Relaxed structures: In4Ga4SSe7

One point defect at a time was put into In4Ga4SSe7: In vacancy (site 2 of 4); S-on-In antisite (site 3 of 4). The perfect cell has 48 atoms. Its lattice was held, and the atoms relaxed.

In4Ga4SSe7 (Cm), relaxed in r2SCAN+D3(BJ):
{"group": "Cm", "cell": {"a": 6.686, "b": 3.86, "c": 32.968, "beta": 93.88}, "sites": [["Ga", "2a", 0.2497, 0.5, 0.2506], ["Ga", "2a", 0.4697, 0, 0.409], ["Ga", "2a", 0.4747, 0.5, 0.9241], ["Ga", "2a", 0.4994, 0.5, 0.9981], ["In", "2a", 0.2228, 0, 0.6676], ["In", "2a", 0.2236, 0.5, 0.1712], ["In", "2a", 0.2509, 0, 0.752], ["In", "2a", 0.4962, 0, 0.4885], ["S", "2a", 0.2934, 0.5, 0.3802], ["Se", "2a", 0.0424, 0.5, 0.6264], ["Se", "2a", 0.0432, 0, 0.1302], ["Se", "2a", 0.0944, 0, 0.2844], ["Se", "2a", 0.0979, 0.5, 0.7931], ["Se", "2a", 0.2968, 0, 0.8905], ["Se", "2a", 0.3432, 0.5, 0.5295], ["Se", "2a", 0.3439, 0, 0.0317]]}

In4Ga4SSe7 (started in Cm), relaxed in rVV10 (doubtful: it relaxed to a cell whose proportions differ from the given one's by over 8%):
{"group": "R3m", "cell": {"a": 3.955, "c": 97.849}, "sites": [["Ga", "3a", 0, 0, 0.0003], ["Ga", "3a", 0, 0, 0.0257], ["Ga", "3a", 0, 0, 0.2494], ["Ga", "3a", 0, 0, 0.5307], ["In", "3a", 0, 0, 0.2767], ["In", "3a", 0, 0, 0.5035], ["In", "3a", 0, 0, 0.749], ["In", "3a", 0, 0, 0.7779], ["S", "3a", 0, 0, 0.2072], ["Se", "3a", 0, 0, 0.1562], ["Se", "3a", 0, 0, 0.4017], ["Se", "3a", 0, 0, 0.4586], ["Se", "3a", 0, 0, 0.6554], ["Se", "3a", 0, 0, 0.7039], ["Se", "3a", 0, 0, 0.9045], ["Se", "3a", 0, 0, 0.9573]]}

A neutral In vacancy (site 2 of 4) in In4Ga4SSe7 (Cm), 48-atom cell, spin-polarized, relaxed in r2SCAN+D3(BJ):
47
Lattice="-5.7904 -3.3431 0 5.7904 -3.3431 0 1.9301 1.1144 32.8923" pbc="T T T"
Ga -2.045 -3.409 0.214
Ga 1.815 -3.414 0.21
Ga 5.671 -3.407 0.21
Ga -2.048 -3.411 2.658
Ga 1.805 -3.412 2.653
Ga -0.122 -0.074 2.653
Se -3.986 -2.302 3.752
Se -0.117 -2.296 3.757
Se 3.734 -2.301 3.752
Se -0.428 -4.578 6.76
Se -2.248 -1.425 6.76
In 1.513 -5.7 8.02
In 3.54 -2.526 8.02
Se 0.948 -1.681 8.102
In -3.598 -2.093 10.715
In 4.109 -2.07 10.715
In 0.422 -1.985 10.669
Se 0.258 -4.217 11.995
Se -1.593 -1.011 11.995
Se 2.245 -0.933 12.18
Se 2.085 -3.257 15.339
Se 5.942 -3.252 15.339
Se -1.771 -3.251 15.351
In 0.158 -4.37 16.696
In 4.015 -4.364 16.696
In 2.083 -1.026 16.687
Ga 0.146 -4.376 19.317
Ga 4.004 -4.372 19.317
Ga 2.071 -1.033 19.311
S -1.789 -3.262 20.265
S 2.072 -3.26 20.272
S 0.143 0.081 20.272
Se -3.832 -2.212 23.548
Se 0.028 -2.213 23.548
Se 3.888 -2.212 23.548
Ga -1.903 -3.327 24.664
Ga 1.958 -3.327 24.664
Ga 0.028 0.016 24.664
In -1.914 -3.334 27.282
In 1.946 -3.334 27.281
In 0.016 0.009 27.281
Se -3.845 -2.22 28.637
Se 0.015 -2.22 28.637
Se 3.875 -2.22 28.637
Se -2.045 -1.184 31.994
Se 1.816 -1.18 31.997
Se 5.673 -1.179 31.994

A neutral In vacancy (site 2 of 4) in In4Ga4SSe7 (Cm), 48-atom cell, spin-polarized, relaxed in rVV10 (doubtful: it relaxed to a cell whose proportions differ from the given one's by over 8%):
47
Lattice="-5.9327 -3.4252 0 5.9327 -3.4252 0 1.9776 1.1417 32.6163" pbc="T T T"
Ga -2.099 -3.495 0.158
Ga 1.855 -3.502 0.155
Ga 5.805 -3.493 0.155
Ga -2.103 -3.498 2.655
Ga 1.848 -3.494 2.652
Ga -0.124 -0.078 2.652
Se -4.086 -2.36 3.777
Se -0.123 -2.355 3.78
Se 3.824 -2.359 3.777
Se -0.427 -4.647 6.678
Se -2.26 -1.471 6.678
In 1.563 -5.854 7.926
In 3.623 -2.57 7.926
Se 0.962 -1.728 7.97
In 0.424 -2.039 10.616
In -3.685 -2.141 10.669
In 4.214 -2.121 10.669
Se 0.265 -4.319 11.975
Se -1.63 -1.036 11.975
Se 2.292 -0.96 12.149
Se 2.144 -3.333 15.149
Se 6.096 -3.328 15.149
Se -1.805 -3.326 15.163
In 0.169 -4.475 16.526
In 4.119 -4.466 16.526
In 2.142 -1.047 16.517
Ga 0.153 -4.481 19.2
Ga 4.106 -4.477 19.2
Ga 2.125 -1.056 19.193
S -1.831 -3.341 20.162
S 2.126 -3.338 20.17
S 0.149 0.085 20.17
Se -3.929 -2.268 23.277
Se 0.026 -2.268 23.276
Se 3.981 -2.268 23.277
Ga -1.952 -3.41 24.417
Ga 2.003 -3.41 24.416
Ga 0.025 0.014 24.416
In -1.969 -3.42 27.087
In 1.986 -3.42 27.087
In 0.009 0.005 27.087
Se -3.948 -2.279 28.461
Se 0.007 -2.279 28.462
Se 3.962 -2.28 28.461
Se -2.1 -1.216 31.636
Se 1.856 -1.212 31.638
Se 5.807 -1.21 31.636

A neutral S-on-In antisite (site 3 of 4) in In4Ga4SSe7 (Cm), 48-atom cell, spin-polarized, relaxed in r2SCAN+D3(BJ):
48
Lattice="-5.7904 -3.3431 0 5.7904 -3.3431 0 1.9301 1.1144 32.8923" pbc="T T T"
Ga -0.001 -6.677 0.067
Ga -1.931 -3.334 0.067
Ga 1.929 -3.334 0.067
Ga -1.932 -3.326 2.503
Ga 1.928 -3.327 2.503
Ga 5.789 -3.327 2.503
Se 1.928 -5.554 3.609
Se -0.002 -2.211 3.609
Se 3.859 -2.211 3.608
Se -0.005 -4.358 6.844
Se 3.864 -4.35 6.833
Se 1.932 -1.015 6.831
In 1.937 -5.47 8.183
In 0.002 -2.123 8.19
In 3.853 -2.127 8.201
In 1.937 -5.461 10.959
In -0.001 -2.115 10.968
In 3.853 -2.111 10.985
Se 0.01 -4.349 12.31
Se 3.862 -4.346 12.329
Se 1.919 -0.988 12.333
Se -1.946 -3.125 15.159
Se 1.833 -3.165 15.357
Se 5.819 -2.831 15.926
In 3.725 -4.357 16.629
In 2.118 -1.054 16.726
S -0.674 -4.708 17.451
Ga -1.877 -1.278 19.256
Ga 1.989 -1.23 19.327
Ga 0.028 -4.706 19.612
S 1.957 -3.518 20.245
S -1.866 -3.47 20.347
S 0.032 -0.222 20.381
Se -3.84 -2.325 23.508
Se 0.023 -2.329 23.514
Se 3.88 -2.327 23.507
Ga -1.91 -3.442 24.621
Ga 1.952 -3.441 24.625
Ga 0.021 -0.097 24.621
In -1.912 -3.432 27.234
In 1.953 -3.432 27.237
In 0.02 -0.087 27.234
Se -3.841 -2.317 28.589
Se 0.019 -2.316 28.584
Se 3.882 -2.315 28.59
Se -0.001 -4.449 31.854
Se 3.859 -4.449 31.854
Se 1.929 -1.106 31.854

A neutral S-on-In antisite (site 3 of 4) in In4Ga4SSe7 (Cm), 48-atom cell, spin-polarized, relaxed in rVV10 (doubtful: it relaxed to a cell whose proportions differ from the given one's by over 8%):
48
Lattice="-5.9327 -3.4252 0 5.9327 -3.4252 0 1.9776 1.1417 32.6163" pbc="T T T"
Ga -0.007 -6.844 0.026
Ga -1.984 -3.418 0.026
Ga 1.971 -3.418 0.026
Ga -1.987 -3.409 2.513
Ga 1.968 -3.409 2.513
Ga 5.924 -3.409 2.513
Se 1.968 -5.691 3.641
Se -0.01 -2.265 3.641
Se 3.946 -2.266 3.641
Se -0.038 -4.479 6.697
Se 3.918 -4.47 6.704
Se 1.936 -1.049 6.694
In 1.942 -5.618 8.074
In -0.038 -2.195 8.075
In 3.911 -2.183 8.077
In 1.929 -5.61 10.905
In -0.045 -2.189 10.905
In 3.908 -2.167 10.911
Se -0.038 -4.471 12.279
Se 3.909 -4.453 12.268
Se 1.918 -1.036 12.287
Se -2.046 -3.147 14.883
Se 1.903 -3.194 15.175
Se 5.994 -2.865 15.802
In 3.873 -4.466 16.427
In 2.266 -1.025 16.556
S -0.519 -4.673 17.29
Ga -1.91 -1.328 19.133
Ga 2.085 -1.284 19.218
Ga 0.061 -4.847 19.504
S 2.04 -3.619 20.177
S -1.878 -3.566 20.27
S 0.066 -0.246 20.27
Se 3.983 -2.391 23.25
Se -3.927 -2.389 23.252
Se 0.031 -2.394 23.258
Ga -1.949 -3.534 24.383
Ga 2.007 -3.533 24.387
Ga 0.029 -0.106 24.384
In -1.954 -3.52 27.048
In 0.025 -0.092 27.049
In 2.007 -3.52 27.051
Se -3.93 -2.377 28.422
Se 0.025 -2.376 28.417
Se 3.982 -2.375 28.424
Se -0.007 -4.561 31.514
Se 3.949 -4.561 31.514
Se 1.971 -1.136 31.514
